Relaxed structures: Ga4PAs2Sb

The P and Sb atoms of Ga4PAs2Sb were arranged in different patterns on the sites that they share. All patterns used one cell of 16 atoms with 4 of these sites, and the atoms and the lattice relaxed.

Ga4PAs2Sb (P1), relaxed in PBEsol (VASP):
16
Lattice="6.7045 2.0209 0.0011 0.0006 8.0816 -0.0001 -1.2181 -4.041 6.9075" pbc="T T T"
Ga 0.151 0 0.086
Ga 0.152 4.041 0.086
P 0.623 2.02 1.34
P 0.624 6.061 1.34
Ga 2.935 2.021 1.806
Ga 2.935 6.062 1.806
As 3.65 0.001 2.99
As 3.65 4.042 2.99
Ga 6.089 4.04 3.409
Ga 6.089 8.081 3.409
As -0.018 -0.001 4.722
As -0.018 4.04 4.722
Ga 2.403 0 5.056
Ga 2.404 4.041 5.056
Sb 3.065 -2.02 6.499
Sb 3.065 2.021 6.499

Ga4PAs2Sb (P1), P1 order with 80% unlike pairs, relaxed in PBEsol (VASP):
16
Lattice="6.6986 2.0266 -0.0044 0.0043 8.0922 -0.0002 -1.2243 -4.0469 6.894" pbc="T T T"
Ga 0.122 4.182 0.007
Sb 0.632 2.003 1.289
P 0.593 6.103 1.312
Ga 3.192 2.017 1.697
Ga 2.935 6.083 1.786
As 3.666 -0.019 3.008
As 3.637 4.071 3.033
Ga 6.078 8.075 3.393
Ga 6.061 4.067 3.535
As 0.019 -0.024 4.719
As -0.035 4.072 4.745
Ga 2.456 -0.121 5.146
Ga 2.376 4.152 5.146
P 3.049 -2.055 6.437
Sb 3.037 2.037 6.462
Ga 5.402 5.955 6.847

Ga4PAs2Sb (P1), P1 order with 60% unlike pairs, relaxed in PBEsol (VASP):
16
Lattice="6.6964 2.0213 -0.002 -0.0032 8.0956 -0.0013 -1.2178 -4.0485 6.899" pbc="T T T"
Sb 0.605 2.039 1.306
P 0.624 6.039 1.284
Ga 3.001 6.061 1.658
Ga 3.134 2.038 1.847
As 3.675 -0.027 3.021
As 3.623 4.083 3.043
Ga -0.567 6.072 3.407
Ga 5.997 4.049 3.522
As -0.021 0.025 4.744
As 0.002 4.025 4.713
Ga 2.383 3.92 5.142
Ga 2.437 0.128 5.165
Sb 3.066 -2.047 6.448
P 3.015 2.051 6.463
Ga 5.394 2.131 6.86
Ga -1.09 3.913 6.891
